Relaxed structures: Ge2SnSe2Te

In Ge2SnSe2Te, every Ge atom was replaced by Zn or Cd. Each began in the structure of Ge2SnSe2Te, and the atoms and the lattice relaxed within its symmetry.

Cd2SnSe2Te (Imm2), held on the lattice of Ge2SnSe2Te, relaxed in PBEsol (VASP):
{"group": "Imm2", "cell": {"a": 4.084, "b": 5.819, "c": 12.549}, "sites": [["Cd", "2a", 0, 0, 0.0123], ["Cd", "2a", 0, 0, 0.3309], ["Se", "2b", 0, 0.5, 0.6658], ["Se", "2b", 0, 0.5, 0.9941], ["Sn", "2a", 0, 0, 0.6556], ["Te", "2b", 0, 0.5, 0.3412]]}
